Relaxed structures: CaLaNiCu

Films of CaLaNiCu with (010) faces were cut to different thicknesses. Each has the bulk's composition, and bare surfaces. Indices refer to the conventional cell of the ordered crystal (Amm2). The in-plane lattice was held at the bulk's, and all atoms relaxed.

CaLaNiCu (Amm2), relaxed in PBEsol:
{"group": "Amm2", "cell": {"a": 4.094, "b": 3.938, "c": 11.038}, "sites": [["Ca", "2a", 0, 0, 0.0001], ["Cu", "2b", 0.5, 0, 0.5776], ["La", "2b", 0.5, 0, 0.2771], ["Ni", "2a", 0, 0, 0.7111]]}

The (010) surface of CaLaNiCu (Amm2), 3.9 Å film, relaxed in r2SCAN:
8
Lattice="11.251 0 0 0 4.1195 0 0 0 14.9692" pbc="T T F"
La 8.968 2.06 6.124
Ca 5.252 0 6.341
Cu 1.036 2.06 7.055
Ni 2.361 0 7.466
Ni 7.986 0 7.504
Cu 6.661 2.06 7.914
Ca 10.877 0 8.628
La 3.342 2.06 8.845

The (010) surface of CaLaNiCu (Amm2), 3.9 Å film, relaxed in PBEsol:
8
Lattice="11.0378 0 0 0 4.0935 0 0 0 14.9692" pbc="T T F"
La 8.82 2.047 6.183
Ca 5.168 0 6.328
Cu 0.975 2.047 7.047
Ni 2.32 0 7.414
Ni 7.839 0 7.555
Cu 6.494 2.047 7.922
Ca 10.687 0 8.641
La 3.301 2.047 8.787

The (010) surface of CaLaNiCu (Amm2), 5.9 Å film, relaxed in r2SCAN:
12
Lattice="11.251 0 0 0 4.1195 0 0 0 16.9384" pbc="T T F"
Cu 0.966 2.06 6.411
Ca 5.405 0 6.562
Ni 2.286 0 6.673
La 8.836 2.06 6.661
Ca 0.105 0 8.469
Ni 8.26 0 8.469
La 2.993 2.06 8.469
Cu 6.505 2.06 8.469
Ni 2.286 0 10.265
La 8.836 2.06 10.277
Ca 5.405 0 10.377
Cu 0.966 2.06 10.527

The (010) surface of CaLaNiCu (Amm2), 5.9 Å film, relaxed in PBEsol:
12
Lattice="11.0378 0 0 0 4.0935 0 0 0 16.9384" pbc="T T F"
Cu 0.922 2.047 6.449
Ca 5.317 0 6.571
Ni 2.267 0 6.729
La 8.693 2.047 6.68
Ca 0.089 0 8.469
Ni 8.031 0 8.469
La 2.96 2.047 8.469
Cu 6.369 2.047 8.469
Ni 2.267 0 10.209
La 8.693 2.047 10.259
Ca 5.317 0 10.368
Cu 0.922 2.047 10.49

The (010) surface of CaLaNiCu (Amm2), 7.9 Å film, relaxed in r2SCAN:
16
Lattice="11.251 0 0 0 4.1195 0 0 0 18.9076" pbc="T T F"
Ca 5.36 0 6.291
La 8.916 2.06 6.534
Cu 0.992 2.06 6.613
Ni 2.326 0 6.864
Ni 7.909 0 8.031
Cu 6.477 2.06 8.126
Ca 0.122 0 8.595
La 3.132 2.06 8.562
Ca 5.748 0 10.313
La 8.758 2.06 10.346
Cu 0.851 2.06 10.782
Ni 2.283 0 10.877
Ni 7.951 0 12.043
Cu 6.617 2.06 12.295
La 3.291 2.06 12.373
Ca 10.985 0 12.616

The (010) surface of CaLaNiCu (Amm2), 7.9 Å film, relaxed in PBEsol:
16
Lattice="11.0378 0 0 0 4.0935 0 0 0 18.9076" pbc="T T F"
Ca 5.263 0 6.361
La 8.759 2.047 6.568
Cu 0.942 2.047 6.659
Ni 2.29 0 6.918
Ni 7.811 0 8.096
Cu 6.348 2.047 8.165
Ca 0.086 0 8.614
La 3.067 2.047 8.594
Ca 5.605 0 10.294
La 8.586 2.047 10.314
Cu 0.829 2.047 10.743
Ni 2.292 0 10.812
Ni 7.809 0 11.99
Cu 6.461 2.047 12.249
La 3.24 2.047 12.34
Ca 10.781 0 12.546
